Relaxed structures: MoIr5

In MoIr5, a fraction x of the Mo atoms was replaced by Ta. Every composition used one cell of 12 atoms with 2 of these sites, and the atoms and the lattice relaxed.

MoIr5 (P2/m), relaxed in r2SCAN:
{"group": "P2/m", "cell": {"a": 3.858, "b": 3.874, "c": 6.083, "beta": 108.49}, "sites": [["Ir", "1e", 0.5, 0.5, 0], ["Ir", "2m", 0.3394, 0, 0.679], ["Ir", "2n", 0.1655, 0.5, 0.3314], ["Mo", "1a", 0, 0, 0]]}

MoIr5 (P2/m), relaxed in PBEsol:
{"group": "P2/m", "cell": {"a": 3.842, "b": 3.855, "c": 6.061, "beta": 108.48}, "sites": [["Ir", "1e", 0.5, 0.5, 0], ["Ir", "2m", 0.3391, 0, 0.678], ["Ir", "2n", 0.1661, 0.5, 0.3317], ["Mo", "1a", 0, 0, 0]]}

MoIr5 (P2/m), relaxed in HSE06:
{"group": "P2/m", "cell": {"a": 3.837, "b": 3.858, "c": 6.048, "beta": 108.48}, "sites": [["Ir", "1e", 0.5, 0.5, 0], ["Ir", "2m", 0.3405, 0, 0.6805], ["Ir", "2n", 0.1654, 0.5, 0.3307], ["Mo", "1a", 0, 0, 0]]}

TaMoIr10 (C2/m), relaxed in PBEsol:
{"group": "C2/m", "cell": {"a": 7.718, "b": 7.729, "c": 6.083, "beta": 108.51}, "sites": [["Ir", "4e", 0.25, 0.25, 0], ["Ir", "4i", 0.1679, 0.5, 0.6779], ["Ir", "4i", 0.17, 0, 0.6743], ["Ir", "8j", 0.0835, 0.2515, 0.3341], ["Mo", "2b", 0, 0.5, 0], ["Ta", "2a", 0, 0, 0]]}

TaMoIr10 (C2/m), relaxed in HSE06:
{"group": "C2/m", "cell": {"a": 7.71, "b": 7.741, "c": 6.071, "beta": 108.51}, "sites": [["Ir", "4e", 0.25, 0.25, 0], ["Ir", "4i", 0.1681, 0.5, 0.6804], ["Ir", "4i", 0.1712, 0, 0.6763], ["Ir", "8j", 0.0836, 0.2514, 0.334], ["Mo", "2b", 0, 0.5, 0], ["Ta", "2a", 0, 0, 0]]}

TaIr5 (P2/m), relaxed in r2SCAN:
{"group": "P2/m", "cell": {"a": 3.885, "b": 3.892, "c": 6.133, "beta": 108.46}, "sites": [["Ir", "1e", 0.5, 0.5, 0], ["Ir", "2m", 0.3382, 0, 0.6755], ["Ir", "2n", 0.1685, 0.5, 0.3368], ["Ta", "1a", 0, 0, 0]]}

TaIr5 (P2/m), relaxed in PBEsol:
{"group": "P2/m", "cell": {"a": 3.871, "b": 3.872, "c": 6.112, "beta": 108.45}, "sites": [["Ir", "1e", 0.5, 0.5, 0], ["Ir", "2m", 0.3376, 0, 0.6744], ["Ir", "2n", 0.1684, 0.5, 0.3365], ["Ta", "1a", 0, 0, 0]]}

TaIr5 (P2/m), relaxed in HSE06:
{"group": "P2/m", "cell": {"a": 3.87, "b": 3.881, "c": 6.101, "beta": 108.47}, "sites": [["Ir", "1e", 0.5, 0.5, 0], ["Ir", "2m", 0.3387, 0, 0.6764], ["Ir", "2n", 0.1687, 0.5, 0.3375], ["Ta", "1a", 0, 0, 0]]}
